Computed properties of Zn4TiSiO8 (F-43m)

This crystal was built from Ni4TiGeO8 (F-43m) by replacing Ge by Si, then replacing Ni by Zn.

Structure relaxed by PBEsol in our DFT code. Also run on that structure: the hybrid HSE06 (our DFT code) and PBE+U (VASP; U = 3 eV on Ti d, U = 6.2 eV on Ni d, U = 5 eV on Zn d). Relaxed separately: the machine-learned potential CHGNet 0.3.0.

Computing times, on virtual CPUs of a shared Intel Xeon (Granite Rapids) server
Method | k-points | One run
PBEsol (our DFT code) | 5×5×5 | 39 s on 1 CPU
PBE+U (VASP) | 5×5×5 | not given
r2SCAN+rVV10 (our DFT code) | 5×5×5 | 19 s on 1 CPU
HSE06 (our DFT code) | 3×3×3 | 57 s on 1 CPU
CHGNet 0.3.0 | n/a | under 1 s on 1 CPU
One run is the wall time to compute the 14-atom cell from scratch, at fixed geometry with those k-points, plus any analysis of its bands, orbitals and charges, which differs between methods.

The crystal is cubic (F-43m). Its primitive cell in POSCAR format:
Zn4TiSiO8
1.0
0 4.1458 4.1458
4.1458 0 4.1458
4.1458 4.1458 0
O Ti Zn Si
8 1 4 1
Direct
0.873 0.3809 0.873
0.873 0.873 0.3809
0.873 0.873 0.873
0.3809 0.873 0.873
0.367 0.8992 0.367
0.367 0.367 0.8992
0.367 0.367 0.367
0.8992 0.367 0.367
0 0 0
0.6248 0.1256 0.6248
0.6248 0.6248 0.1256
0.6248 0.6248 0.6248
0.1256 0.6248 0.6248
0.25 0.25 0.25

Ti has 4 O at 1.82 Å; Zn has 6 O at 2.06 to 2.14 Å; Si has 4 O at 1.68 Å.

Property | Method and value
Band gap (eV) | PBEsol gives 2.52, HSE06 gives 4.47, PBE+U gives 2.99
Formation energy (eV/atom) | PBEsol gives −2.049
Volume per atom (Å³) | PBEsol gives 10.18, CHGNet 0.3.0 gives 10.65
Bulk modulus (GPa) | PBEsol gives 188, CHGNet 0.3.0 gives 178
Harmonic-mean electron mass (m_e) | PBEsol gives 0.323
Harmonic-mean hole mass (m_e) | PBEsol gives 1.20

In PBEsol the gap is direct; the valence edge is mainly O p; the conduction edge is mainly Zn s and O s.

At 0 K, PBEsol finds no imaginary vibration at the zone centre.